Relaxed structures: WZrSi2

Films of WZrSi2 with (010) faces were cut to different thicknesses. Each has the bulk's composition, and bare surfaces. Indices refer to the conventional cell of the ordered crystal (Pmc21). The in-plane lattice was held at the bulk's, and all atoms relaxed.

The (010) surface of WZrSi2 (Pmc21), 5.0 Å film, relaxed in PBE:
8
Lattice="6.3811 0 0 0 3.9871 0 0 0 16.8525" pbc="T T F"
Si 2.987 0 6.259
Zr 0.973 1.994 6.763
Si 3.646 1.994 7.441
W 5.156 0 8.125
W 1.966 0 8.728
Si 0.456 1.994 9.411
Zr 4.163 1.994 10.089
Si 6.177 0 10.593

The (010) surface of WZrSi2 (Pmc21), 10.0 Å film, relaxed in PBE:
16
Lattice="6.3811 0 0 0 3.9871 0 0 0 21.8579" pbc="T T F"
Si 2.955 0 6.471
Zr 0.984 1.994 6.543
Si 3.465 1.994 7.706
W 5.252 0 7.942
W 2.063 0 9.049
Si 0.356 1.994 9.012
Zr 4.308 1.994 10.264
Si 6.142 0 10.361
Si 2.951 0 11.497
Zr 1.117 1.994 11.594
W 5.253 0 12.809
Si 3.546 1.994 12.846
W 2.061 0 13.916
Si 0.274 1.994 14.151
Zr 4.175 1.994 15.315
Si 6.146 0 15.387

The (010) surface of WZrSi2 (Pmc21), 15.0 Å film, relaxed in PBE:
24
Lattice="6.3811 0 0 0 3.9871 0 0 0 26.8634" pbc="T T F"
Si 2.935 0 6.475
Zr 0.963 1.994 6.534
Si 3.445 1.994 7.714
W 5.226 0 7.945
Si 0.331 1.994 8.992
W 2.066 0 9.057
Zr 4.294 1.994 10.274
Si 6.13 0 10.36
Si 2.955 0 11.546
Zr 1.153 1.994 11.521
W 5.267 0 12.825
Si 3.522 1.994 12.887
W 2.077 0 14.039
Si 0.331 1.994 13.976
Si 6.146 0 15.317
Zr 4.343 1.994 15.343
Si 2.939 0 16.504
Zr 1.103 1.994 16.589
W 5.257 0 17.806
Si 3.522 1.994 17.872
W 2.036 0 18.918
Si 0.255 1.994 19.149
Zr 4.153 1.994 20.33
Si 6.126 0 20.388

The (010) surface of WZrSi2 (Pmc21), 20.0 Å film, relaxed in PBE:
32
Lattice="6.3811 0 0 0 3.9871 0 0 0 31.8689" pbc="T T F"
Si 2.919 0 6.477
Zr 0.948 1.994 6.534
Si 3.433 1.994 7.712
W 5.211 0 7.949
Si 0.319 1.994 8.992
W 2.053 0 9.059
Zr 4.283 1.994 10.271
Si 6.118 0 10.365
Si 2.947 0 11.549
Zr 1.147 1.994 11.515
W 5.247 0 12.829
Si 3.522 1.994 12.891
W 2.102 0 14.049
Si 0.309 1.994 13.954
Si 6.149 0 15.319
Zr 4.341 1.994 15.354
Si 2.958 0 16.55
Zr 1.151 1.994 16.515
W 5.293 0 17.82
Si 3.5 1.994 17.915
W 2.056 0 19.04
Si 0.331 1.994 18.977
Si 6.137 0 20.32
Zr 4.338 1.994 20.354
Si 2.927 0 21.504
Zr 1.093 1.994 21.598
W 5.244 0 22.81
Si 3.509 1.994 22.877
W 2.02 0 23.92
Si 0.243 1.994 24.157
Zr 4.138 1.994 25.335
Si 6.11 0 25.392
